Bi2MnGeTe5 (P3m1)

Bi2MnGeTe5 was built from Sc2MnGeTe5 (P3m1; itself made from Ge2Sb2Te5 by substitution) by replacing Sc by Bi.

Structure relaxed by rev-vdW-DF2 in the program VASP. Also run on that structure: the hybrid HSE03 (VASP) and r2SCAN (GPAW).

Computing times, on virtual CPUs of a shared server
Method | k-points | One run
rev-vdW-DF2 (VASP) | 9×9×2 | not given
r2SCAN (GPAW) | 9×9×2 | 6.3 min on 8 CPUs
HSE03 (VASP) | 5×5×1 | not given
One run is the wall time to compute the 9-atom cell from scratch, at fixed geometry with those k-points, plus any analysis of its bands, orbitals and charges, which differs between methods.

The HSE03 k-mesh misses a band edge, which was reached by a step of 0.21 eV along the rev-vdW-DF2 bands. Spin-orbit coupling is left out of the properties listed below, though the crystal holds Bi and Te. The formation energy's elemental references include antiferromagnetic fcc Mn. The spins were started parallel, and another order may lie lower.

The crystal is trigonal (P3m1). Its primitive cell in fractional coordinates:
a, b, c = 4.297, 4.297, 17.174 Å; α, β, γ = 90°, 90°, 120°
Bi 0 0 0.3151
Bi 0 0 0.6878
Mn 0.6667 0.3333 0.9019
Ge 0.3333 0.6667 0.0955
Te 0 0 0.9916
Te 0.6667 0.3333 0.1905
Te 0.3333 0.6667 0.8141
Te 0.3333 0.6667 0.4193
Te 0.6667 0.3333 0.5842

Mn has 6 Te at 2.90 to 2.92 Å; Ge has 6 Te at 2.97 to 3.06 Å; Bi has 6 Te at 3.05 to 3.30 Å.

Property | rev-vdW-DF2 | HSE03 | r2SCAN
Band gap (eV) | 0.45 | 0.82 | 0.68
Formation energy (eV/atom) | −0.133 | n/a | n/a
Spin moment per atom (μB) | 0.56 | 0.56 | 0.56
Volume per atom (Å³) | 30.52 | n/a | n/a
Harmonic-mean hole mass (m_e) | n/a | n/a | 0.11

In rev-vdW-DF2 the valence edge is mainly Te p; the conduction edge is mainly Mn d.